Relaxed structures: TaNbAsP

Biaxial strain was applied to TaNbAsP in the (001) plane. Positive strain is tensile. Indices refer to the conventional cell of the ordered crystal (Imm2). The atoms and the rest of the lattice relaxed, so that the only stress is the imposed one.

TaNbAsP (Imm2), -1.5% biaxial strain in the (001) plane, relaxed in r2SCAN (VASP):
{"group": "Imm2", "cell": {"a": 3.326, "b": 3.352, "c": 11.776}, "sites": [["As", "2b", 0, 0.5, 0.0837], ["Nb", "2a", 0, 0, 0.2538], ["P", "2a", 0, 0, 0.8335], ["Ta", "2b", 0, 0.5, 0.4942]]}

TaNbAsP (Imm2), -1.5% biaxial strain in the (001) plane, relaxed in PBE (GPAW):
{"group": "Imm2", "cell": {"a": 3.34, "b": 3.364, "c": 11.789}, "sites": [["As", "2a", 0, 0, 0.0841], ["Nb", "2b", 0, 0.5, 0.2541], ["P", "2b", 0, 0.5, 0.833], ["Ta", "2a", 0, 0, 0.494]]}

TaNbAsP (Imm2), -0.75% biaxial strain in the (001) plane, relaxed in r2SCAN (VASP):
{"group": "Imm2", "cell": {"a": 3.351, "b": 3.377, "c": 11.688}, "sites": [["As", "2a", 0, 0, 0.0833], ["Nb", "2b", 0, 0.5, 0.2541], ["P", "2b", 0, 0.5, 0.8333], ["Ta", "2a", 0, 0, 0.4946]]}

TaNbAsP (Imm2), -0.75% biaxial strain in the (001) plane, relaxed in PBE (GPAW):
{"group": "Imm2", "cell": {"a": 3.365, "b": 3.39, "c": 11.697}, "sites": [["As", "2b", 0, 0.5, 0.0836], ["Nb", "2a", 0, 0, 0.2544], ["P", "2a", 0, 0, 0.8328], ["Ta", "2b", 0, 0.5, 0.4945]]}

TaNbAsP (Imm2), +0.75% biaxial strain in the (001) plane, relaxed in r2SCAN (VASP):
{"group": "Imm2", "cell": {"a": 3.402, "b": 3.428, "c": 11.525}, "sites": [["As", "2b", 0, 0.5, 0.0825], ["Nb", "2a", 0, 0, 0.2546], ["P", "2a", 0, 0, 0.8329], ["Ta", "2b", 0, 0.5, 0.4953]]}

TaNbAsP (Imm2), +0.75% biaxial strain in the (001) plane, relaxed in PBE (GPAW):
{"group": "Imm2", "cell": {"a": 3.416, "b": 3.441, "c": 11.529}, "sites": [["As", "2a", 0, 0, 0.0827], ["Nb", "2b", 0, 0.5, 0.255], ["P", "2b", 0, 0.5, 0.8323], ["Ta", "2a", 0, 0, 0.4953]]}

TaNbAsP (Imm2), +1.5% biaxial strain in the (001) plane, relaxed in r2SCAN (VASP):
{"group": "Imm2", "cell": {"a": 3.427, "b": 3.454, "c": 11.45}, "sites": [["As", "2a", 0, 0, 0.0821], ["Nb", "2b", 0, 0.5, 0.2548], ["P", "2b", 0, 0.5, 0.8328], ["Ta", "2a", 0, 0, 0.4956]]}

TaNbAsP (Imm2), +1.5% biaxial strain in the (001) plane, relaxed in PBE (GPAW):
{"group": "Imm2", "cell": {"a": 3.442, "b": 3.467, "c": 11.451}, "sites": [["As", "2b", 0, 0.5, 0.0823], ["Nb", "2a", 0, 0, 0.2552], ["P", "2a", 0, 0, 0.8321], ["Ta", "2b", 0, 0.5, 0.4957]]}

TaNbAsP (Imm2), +1.5% biaxial strain in the (001) plane, other dimensions held, relaxed in r2SCAN (VASP):
{"group": "Imm2", "cell": {"a": 3.427, "b": 3.454, "c": 11.604}, "sites": [["As", "2a", 0, 0, 0.0824], ["Nb", "2b", 0, 0.5, 0.2546], ["P", "2b", 0, 0.5, 0.8331], ["Ta", "2a", 0, 0, 0.4952]]}

TaNbAsP (Imm2), +1.5% biaxial strain in the (001) plane, other dimensions held, relaxed in PBE (GPAW):
{"group": "Imm2", "cell": {"a": 3.442, "b": 3.467, "c": 11.61}, "sites": [["As", "2b", 0, 0.5, 0.0826], ["Nb", "2a", 0, 0, 0.255], ["P", "2a", 0, 0, 0.8325], ["Ta", "2b", 0, 0.5, 0.4951]]}
